Relaxed structures: Y4Sc8In4CN15

A second C atom was put on N sites at different distances from the first, in C-doped YSc2InN4. All runs used one cell of 32 atoms, in which the atoms and the lattice relaxed.

Y4Sc8In4CN15 (Fmm2), spin-polarized, relaxed in PBE:
{"group": "Fmm2", "cell": {"a": 9.381, "b": 9.39, "c": 18.659}, "sites": [["C", "4a", 0, 0, 0.7458], ["In", "4a", 0, 0, 0.3763], ["In", "4a", 0, 0, 0.8718], ["In", "8b", 0.25, 0.25, 0.1255], ["N", "4a", 0, 0, 0.0055], ["N", "4a", 0, 0, 0.2438], ["N", "4a", 0, 0, 0.5073], ["N", "8b", 0.25, 0.25, 0.2561], ["N", "8b", 0.25, 0.25, 0.4938], ["N", "8c", 0, 0.2465, 0.3713], ["N", "8c", 0, 0.2486, 0.1288], ["N", "8d", 0.2483, 0, 0.3802], ["N", "8d", 0.2487, 0, 0.1205], ["Sc", "4a", 0, 0, 0.1237], ["Sc", "4a", 0, 0, 0.6241], ["Sc", "8b", 0.25, 0.25, 0.3752], ["Sc", "8c", 0, 0.2495, 0.2501], ["Sc", "8d", 0.2495, 0, 0.9995], ["Y", "8c", 0, 0.2498, 0.9998], ["Y", "8d", 0.2466, 0, 0.25]]}

Y2Sc4In2CN7 (Cm), close pair, spin-polarized, relaxed in PBE:
{"group": "Cm", "cell": {"a": 9.387, "b": 9.395, "c": 10.465, "beta": 116.3}, "sites": [["C", "2a", 0.2471, 0.5, 0.9888], ["C", "2a", 0.3765, 0.5, 0.7605], ["In", "2a", 0.3726, 0.5, 0.2422], ["In", "2a", 0.3769, 0, 0.2527], ["In", "4b", 0.3745, 0.2542, 0.7503], ["N", "2a", 0.0052, 0.5, 0.5128], ["N", "2a", 0.0053, 0, 0.5125], ["N", "2a", 0.1197, 0.5, 0.2428], ["N", "2a", 0.1256, 0, 0.2431], ["N", "2a", 0.2462, 0, 0.9885], ["N", "2a", 0.3765, 0, 0.7572], ["N", "4b", 0.0088, 0.252, 0.0161], ["N", "4b", 0.119, 0.2477, 0.7403], ["N", "4b", 0.2419, 0.2495, 0.4855], ["N", "4b", 0.3806, 0.2489, 0.2602], ["Sc", "2a", 0.0001, 0.5, 0.0014], ["Sc", "2a", 0.0072, 0, 0.0089], ["Sc", "2a", 0.1172, 0.5, 0.7466], ["Sc", "2a", 0.1288, 0, 0.7484], ["Sc", "4b", 0.1256, 0.2511, 0.2503], ["Sc", "4b", 0.4989, 0.2511, 0.4985], ["Y", "2a", 0.2473, 0.5, 0.4954], ["Y", "2a", 0.2481, 0, 0.4977], ["Y", "4b", 0.2506, 0.2467, 0.9992]]}

Y2Sc4In2CN7 (I-42m), middle pair, spin-polarized, relaxed in PBE:
{"group": "I-42m", "cell": {"a": 6.665, "c": 18.62}, "sites": [["C", "4e", 0, 0, 0.3808], ["In", "4c", 0, 0.5, 0], ["In", "4e", 0, 0, 0.2535], ["N", "4e", 0, 0, 0.119], ["N", "8h", 0, 0.5, 0.1313], ["N", "8i", 0.2479, 0.2479, 0.9961], ["N", "8i", 0.2488, 0.2488, 0.7544], ["Sc", "2a", 0, 0, 0], ["Sc", "2b", 0, 0, 0.5], ["Sc", "4d", 0, 0.5, 0.25], ["Sc", "8i", 0.2489, 0.2489, 0.8747], ["Y", "8i", 0.246, 0.246, 0.1254]]}

Y2Sc4In2CN7 (Fdd2), far pair, spin-polarized, relaxed in PBE:
{"group": "Fdd2", "cell": {"a": 9.425, "b": 9.426, "c": 18.633}, "sites": [["C", "8a", 0, 0, 0.746], ["In", "8a", 0, 0, 0.3767], ["In", "8a", 0, 0, 0.8726], ["N", "8a", 0, 0, 0.0052], ["N", "8a", 0, 0, 0.2434], ["N", "8a", 0, 0, 0.5072], ["N", "16b", 0.0009, 0.2481, 0.3795], ["N", "16b", 0.0033, 0.2512, 0.6212], ["Sc", "8a", 0, 0, 0.124], ["Sc", "8a", 0, 0, 0.6242], ["Sc", "16b", 0.0004, 0.2506, 0.4997], ["Y", "16b", 0.0001, 0.2462, 0.2498]]}
